Mg2AgPd3Zn2 (Fmmm)

Mg2AgPd3Zn2 was modelled from MgAg2Sn (P4/mmm) by replacing Sn by Zn, then replacing 75% of the Ag by Pd in an ordered pattern.

PBEsol: plane-wave DFT, gave the structure
HSE06: hybrid DFT, relaxed for itself
PET-OMat-S: machine-learned potential, relaxed for itself

Computing times, on virtual CPUs of a shared AMD EPYC server
Method | k-points | One run
PBEsol | 8×8×8 | 42 s on 1 CPU
r2SCAN | 8×8×8 | 48 s on 1 CPU
HSE06 | 7×7×7 | 42 s on 8 CPUs
PET-OMat-S | n/a | under 1 s on 1 CPU
One run is the wall time to compute the 8-atom cell from scratch, at fixed geometry with those k-points, plus any analysis of its bands, orbitals and charges, which differs between methods.

PBEsol: This metal's shear constants change too much with the k-mesh or smearing to give. HSE06 tends to make a metal's bands too wide and its moments too large, so a GGA is often nearer to measurement. The density of states is a broadened average over interpolated bands, and can be 20% or more from the value at the Fermi level itself.

Method | Formation energy (eV/atom) | Volume per atom (Å³) | Bulk modulus (GPa) | Density of states within 0.4 eV of E_F (states/eV per atom)
PBEsol | −0.514 | 14.86 | 122 | 0.33
HSE06 | −0.629 | 15.38 | n/a | 0.29
PET-OMat-S | −0.527 | 15.62 | 104 | n/a

It has no band gap in PBEsol. It has none in HSE06 either.

At 0 K, PBEsol finds no imaginary vibration at the zone centre, though HSE06 finds it unstable against strain. Its PBEsol energy of mixing from MgAg2Zn and MgPd2Zn in the P4/mmm structure is +19 meV/atom.

data_Mg2AgPd3Zn2
_symmetry_space_group_name_H-M 'Fmmm'
_symmetry_Int_Tables_number 69
_cell_length_a 7.061
_cell_length_b 8.192
_cell_length_c 8.22
_cell_angle_alpha 90
_cell_angle_beta 90
_cell_angle_gamma 90
loop_
_atom_site_label
_atom_site_fract_x
_atom_site_fract_y
_atom_site_fract_z
Mg1 0.25 0.25 0
Pd1 0 0.25 0.25
Pd2 0 0 0
Ag1 0 0 0.5
Zn1 0.25 0 0.25